PtAu4Cu5 (P4/mmm)

The starting structure is a calculated one from the Alexandria database (agm003638924).

How was it computed?
Structure relaxed by r2SCAN in our DFT code. Relaxed separately: PBEsol (our DFT code) and the machine-learned potential PET-MAD-S 1.6.

Computing times, on virtual CPUs of a shared Intel Xeon server
Method | k-points | One run
r2SCAN (our DFT code) | 11×11×2 | 68 s on 1 CPU
r2SCAN (VASP) | 11×11×2 | not given
PBEsol (our DFT code) | 11×11×2 | 68 s on 1 CPU
SCAN+rVV10 (VASP) | 11×11×2 | not given
r2SCAN+rVV10+SOC (our DFT code) | 11×11×2 | 95 s on 2 CPUs
HSE06 (our DFT code) | 10×10×2 | 81 s on 8 CPUs
PET-MAD-S 1.6 | n/a | under 1 s on 1 CPU
One run is the wall time to compute the 10-atom cell from scratch, at fixed geometry with those k-points, plus any analysis of its bands, orbitals and charges, which differs between methods.

The density of states is a broadened average over interpolated bands, and can be 20% or more from the value at the Fermi level itself.

What does the calculation predict?
Property | r2SCAN | PBEsol | PET-MAD-S 1.6
Formation energy (eV/atom) | −0.089 | −0.081 | −0.072
Volume per atom (Å³) | 14.29 | 13.99 | 14.42
Bulk modulus (GPa) | n/a | 182 | 141
Density of states at E_F (states/eV per atom) | 0.30 | 0.32 | n/a
Highest phonon at Γ (cm⁻¹) | n/a | 223 | 203

It has no band gap in r2SCAN. It has none in HSE06 either.

What is known of its stability?
At 0 K, PBEsol finds no imaginary vibration at the zone centre.

Where are the atoms?
data_PtAu4Cu5
_symmetry_space_group_name_H-M 'P4/mmm'
_symmetry_Int_Tables_number 123
_cell_length_a 2.816
_cell_length_b 2.816
_cell_length_c 18.026
_cell_angle_alpha 90
_cell_angle_beta 90
_cell_angle_gamma 90
loop_
_atom_site_label
_atom_site_fract_x
_atom_site_fract_y
_atom_site_fract_z
Cu1 0.5 0.5 0.5
Cu2 0.5 0.5 0.0944
Cu3 0.5 0.5 0.2969
Pt1 0 0 0
Au1 0 0 0.1959
Au2 0 0 0.3985